Relaxed structures: SnO2

Films of SnO2 with (101) faces were cut to different thicknesses. Each has the bulk's composition, and bare surfaces. The in-plane lattice was held at the bulk's, and all atoms relaxed.

The (101) surface of SnO2 (P42/mnm), 5.3 Å film, relaxed in r2SCAN (VASP):
12
Lattice="4.7658 0 0 0 5.7447 0 0 0 17.3013" pbc="T T F"
O 1.484 2.793 6.496
O 0.899 5.665 6.496
Sn 2.157 1.171 7.393
Sn 0.226 4.044 7.393
O 3.847 2.296 7.979
O 3.302 5.168 7.979
O 1.464 0.939 9.322
O 0.919 3.811 9.322
Sn 4.54 2.064 9.909
Sn 2.609 4.936 9.909
O 3.867 0.442 10.806
O 3.282 3.315 10.806

The (101) surface of SnO2 (P42/mnm), 8.0 Å film, relaxed in r2SCAN (VASP):
18
Lattice="4.7658 0 0 0 5.7447 0 0 0 19.9688" pbc="T T F"
O 1.514 2.78 6.499
O 0.869 5.652 6.499
Sn 2.215 1.141 7.355
Sn 0.168 4.013 7.355
O 3.879 2.288 8.05
O 3.269 5.161 8.05
O 1.484 0.979 9.252
O 0.899 3.851 9.252
Sn 0 2.157 9.984
Sn 2.383 5.029 9.984
O 3.867 0.462 10.717
O 3.282 3.335 10.717
O 0.886 2.025 11.918
O 1.497 4.897 11.918
Sn 4.597 0.301 12.614
Sn 2.551 3.173 12.614
O 3.251 1.533 13.47
O 3.897 4.406 13.47

The (101) surface of SnO2 (P42/mnm), 10.7 Å film, relaxed in r2SCAN (VASP):
24
Lattice="4.7658 0 0 0 5.7447 0 0 0 22.6362" pbc="T T F"
O 1.501 2.779 6.494
O 0.882 5.652 6.494
Sn 2.198 1.149 7.366
Sn 0.184 4.022 7.366
O 3.86 2.299 8.054
O 3.289 5.172 8.054
O 1.477 0.967 9.259
O 0.906 3.839 9.259
Sn 4.717 2.148 9.976
Sn 2.431 5.02 9.976
O 3.882 0.459 10.789
O 3.267 3.331 10.789
O 0.884 2.061 11.847
O 1.499 4.933 11.847
Sn 0.049 0.372 12.66
Sn 2.334 3.244 12.66
O 3.289 1.553 13.378
O 3.86 4.425 13.378
O 0.906 0.22 14.583
O 1.477 3.093 14.583
Sn 2.567 1.37 15.27
Sn 4.581 4.243 15.27
O 3.884 2.612 16.142
O 3.265 5.485 16.142
